Relaxed structures: YbCo2

The amount of Ti in YbCo2 was varied, by putting it in place of one Yb atom in cells of 24 and 12 atoms. In each cell the atoms and the lattice relaxed.

YbCo2 (Fd-3m), spin-polarized, relaxed in PBEsol (VASP) (doubtful):
{"group": "Fd-3m", "origin": 2, "cell": {"a": 6.881}, "sites": [["Co", "16d", 0, 0, 0.5], ["Yb", "8a", 0.125, 0.125, 0.125]]}

YbCo2 (Fd-3m), spin-polarized, relaxed in BEEF-vdW (VASP) (doubtful):
{"group": "Fd-3m", "origin": 2, "cell": {"a": 7.126}, "sites": [["Co", "16d", 0, 0, 0.5], ["Yb", "8a", 0.125, 0.125, 0.125]]}

YbCo2 (Fd-3m), spin-polarized, relaxed in LDA (our DFT code) (doubtful):
{"group": "Fd-3m", "origin": 2, "cell": {"a": 6.893}, "sites": [["Co", "16d", 0, 0, 0.5], ["Yb", "8a", 0.125, 0.125, 0.125]]}

Ti substituting for Yb in YbCo2 (Fd-3m), 12.5% Ti, spin-polarized, relaxed in PBEsol (VASP) (doubtful):
{"group": "P-43m", "cell": {"a": 6.831}, "sites": [["Co", "4e", 0.1267, 0.1267, 0.8733], ["Co", "12i", 0.1347, 0.3801, 0.6199], ["Ti", "1b", 0.5, 0.5, 0.5], ["Yb", "3d", 0, 0, 0.5], ["Yb", "4e", 0.2476, 0.2476, 0.2476]]}

Ti substituting for Yb in YbCo2 (Fd-3m), 12.5% Ti, spin-polarized, relaxed in BEEF-vdW (VASP) (doubtful):
{"group": "P-43m", "cell": {"a": 7.068}, "sites": [["Co", "4e", 0.1262, 0.1262, 0.8738], ["Co", "12i", 0.1352, 0.3801, 0.6199], ["Ti", "1b", 0.5, 0.5, 0.5], ["Yb", "3d", 0, 0, 0.5], ["Yb", "4e", 0.2486, 0.2486, 0.2486]]}

Ti substituting for Yb in YbCo2 (Fd-3m), 12.5% Ti, spin-polarized, relaxed in LDA (our DFT code):
{"group": "P-43m", "cell": {"a": 6.81}, "sites": [["Co", "4e", 0.1256, 0.1256, 0.8744], ["Co", "12i", 0.1344, 0.3795, 0.6205], ["Ti", "1b", 0.5, 0.5, 0.5], ["Yb", "3d", 0, 0, 0.5], ["Yb", "4e", 0.2503, 0.2503, 0.2503]]}

Ti substituting for Yb in YbCo2 (Fd-3m), 12.5% Ti, spin-polarized, relaxed in r2SCAN (VASP) (doubtful):
{"group": "P-43m", "cell": {"a": 6.994}, "sites": [["Co", "4e", 0.126, 0.126, 0.874], ["Co", "12i", 0.1351, 0.3799, 0.6201], ["Ti", "1b", 0.5, 0.5, 0.5], ["Yb", "3d", 0, 0, 0.5], ["Yb", "4e", 0.2466, 0.2466, 0.2466]]}

Ti substituting for Yb in YbCo2 (Fd-3m), 25% Ti, spin-polarized, relaxed in PBEsol (VASP) (doubtful):
{"group": "P-4m2", "cell": {"a": 4.815, "c": 6.715}, "sites": [["Co", "4j", 0, 0.2413, 0.1385], ["Co", "4k", 0.2403, 0.5, 0.3867], ["Ti", "1d", 0, 0, 0.5], ["Yb", "1b", 0.5, 0.5, 0], ["Yb", "2g", 0, 0.5, 0.7573]]}

Ti substituting for Yb in YbCo2 (Fd-3m), 25% Ti, spin-polarized, relaxed in BEEF-vdW (VASP) (doubtful):
{"group": "P-4m2", "cell": {"a": 5.032, "c": 6.809}, "sites": [["Co", "4j", 0, 0.2394, 0.1407], ["Co", "4k", 0.2416, 0.5, 0.3853], ["Ti", "1d", 0, 0, 0.5], ["Yb", "1b", 0.5, 0.5, 0], ["Yb", "2g", 0, 0.5, 0.7555]]}

Ti substituting for Yb in YbCo2 (Fd-3m), 25% Ti, spin-polarized, relaxed in LDA (our DFT code):
{"group": "P-4m2", "cell": {"a": 4.789, "c": 6.724}, "sites": [["Co", "4j", 0, 0.2422, 0.136], ["Co", "4k", 0.2419, 0.5, 0.3834], ["Ti", "1d", 0, 0, 0.5], ["Yb", "1b", 0.5, 0.5, 0], ["Yb", "2g", 0, 0.5, 0.7497]]}

Ti substituting for Yb in YbCo2 (Fd-3m), 25% Ti, spin-polarized, relaxed in r2SCAN (VASP) (doubtful):
{"group": "P-4m2", "cell": {"a": 5.081, "c": 6.528}, "sites": [["Co", "4j", 0, 0.2375, 0.1436], ["Co", "4k", 0.2446, 0.5, 0.3833], ["Ti", "1d", 0, 0, 0.5], ["Yb", "1b", 0.5, 0.5, 0], ["Yb", "2g", 0, 0.5, 0.7588]]}
